Relaxed structures: TaWB2

In TaWB2, every W atom was replaced by Ti, Nb or Mo. Each began in the structure of TaWB2, and the atoms and the lattice relaxed within its symmetry.

TaMoB2 (R-3m), relaxed in PBE (GPAW):
{"group": "R-3m", "cell": {"a": 3.195, "c": 15.734}, "sites": [["B", "6c", 0, 0, 0.2529], ["Mo", "3a", 0, 0, 0], ["Ta", "3b", 0, 0, 0.5]]}

TaNbB2 (R-3m), held on the lattice of TaWB2, relaxed in PBE (GPAW):
{"group": "R-3m", "cell": {"a": 3.199, "c": 15.732}, "sites": [["B", "6c", 0, 0, 0.2501], ["Nb", "3a", 0, 0, 0], ["Ta", "3b", 0, 0, 0.5]]}
